Relaxed structures: Ti2Ag

In Ti2Ag, every Ti atom was replaced by Sc, Mn or Nb. Each began in the structure of Ti2Ag, and the atoms and the lattice relaxed within its symmetry.

Ti2Ag (I4/mmm), relaxed in vdW-DF3-opt1 (Quantum ESPRESSO):
{"group": "I4/mmm", "cell": {"a": 2.901, "c": 11.89}, "sites": [["Ag", "2a", 0, 0, 0], ["Ti", "4e", 0, 0, 0.328]]}

Sc2Ag (I4/mmm), relaxed in PBEsol (VASP):
{"group": "I4/mmm", "cell": {"a": 3.277, "c": 11.766}, "sites": [["Ag", "2a", 0, 0, 0], ["Sc", "4e", 0, 0, 0.3473]]}

Mn2Ag (I4/mmm), spin-polarized, not the ground state, relaxed in PBEsol (VASP):
{"group": "I4/mmm", "cell": {"a": 2.735, "c": 11.5}, "sites": [["Ag", "2a", 0, 0, 0], ["Mn", "4e", 0, 0, 0.3248]]}

Nb2Ag (I4/mmm), unstable to distortion according to a learned potential, relaxed in PBEsol (VASP):
{"group": "I4/mmm", "cell": {"a": 2.746, "c": 13.631}, "sites": [["Ag", "2a", 0, 0, 0], ["Nb", "4e", 0, 0, 0.3345]]}

Nb2Ag (I4/mmm), unstable to distortion according to a learned potential, relaxed in vdW-DF3-opt1 (Quantum ESPRESSO):
{"group": "I4/mmm", "cell": {"a": 2.754, "c": 13.695}, "sites": [["Ag", "2a", 0, 0, 0], ["Nb", "4e", 0, 0, 0.3344]]}

Sc2Ag (I4/mmm), held on the lattice of Ti2Ag, relaxed in r2SCAN (VASP):
{"group": "I4/mmm", "cell": {"a": 2.938, "c": 11.892}, "sites": [["Ag", "2a", 0, 0, 0], ["Sc", "4e", 0, 0, 0.3423]]}

Sc2Ag (I4/mmm), held on the lattice of Ti2Ag, relaxed in PBEsol (VASP):
{"group": "I4/mmm", "cell": {"a": 2.894, "c": 11.872}, "sites": [["Ag", "2a", 0, 0, 0], ["Sc", "4e", 0, 0, 0.3406]]}
